Relaxed structures: AgInSn

Films of AgInSn with (11-20) faces were cut to different thicknesses. Each has the bulk's composition, and bare surfaces. The in-plane lattice was held at the bulk's, and all atoms relaxed.

AgInSn (P3m1), relaxed in PBEsol (VASP):
{"group": "P3m1", "cell": {"a": 3.453, "c": 6.571}, "sites": [["Ag", "1b", "1/3", "2/3", 0.3347], ["In", "1c", "2/3", "1/3", 0.6463], ["Sn", "1a", 0, 0, 0.019]]}

The (11-20) surface of AgInSn (P3m1), 5.0 Å film, relaxed in PBEsol (VASP):
9
Lattice="6.5688 0 0 0 5.9829 0 0 0 16.3628" pbc="T T F"
In 2.259 4.974 6.32
Sn 6.349 2.884 6.58
Ag 4.364 0.811 6.767
Sn 0.138 0.072 8.181
In 2.344 2.293 8.181
Ag 4.42 4.228 8.181
Ag 4.364 0.811 9.596
Sn 6.349 2.884 9.783
In 2.259 4.974 10.043

The (11-20) surface of AgInSn (P3m1), 6.7 Å film, relaxed in PBEsol (VASP):
12
Lattice="6.5688 0 0 0 5.9829 0 0 0 18.0443" pbc="T T F"
In 2.563 5.054 6.532
Sn 6.494 2.98 6.675
Ag 4.304 1.298 6.761
Sn 6.423 5.784 7.883
In 2.129 2.049 8.292
Ag 4.362 3.774 8.429
Ag 4.362 0.783 9.616
In 2.129 5.04 9.752
Sn 6.423 2.793 10.161
Ag 4.304 4.29 11.283
Sn 6.494 5.972 11.369
In 2.563 2.062 11.512

The (11-20) surface of AgInSn (P3m1), 8.4 Å film, relaxed in PBEsol (VASP):
15
Lattice="6.5688 0 0 0 5.9829 0 0 0 19.7257" pbc="T T F"
Sn 5.882 2.592 6.305
In 2.801 5.584 6.474
Sn 6.353 5.584 7.068
In 1.92 2.594 7.815
Ag 4.257 1.173 8.377
Ag 4.258 4.012 8.377
Sn 6.297 2.592 9.863
In 2.318 5.585 9.863
Ag 6.132 5.584 9.863
Ag 4.257 1.173 11.349
Ag 4.258 4.012 11.349
In 1.92 2.594 11.911
Sn 6.353 5.584 12.657
In 2.801 5.584 13.252
Sn 5.882 2.592 13.421
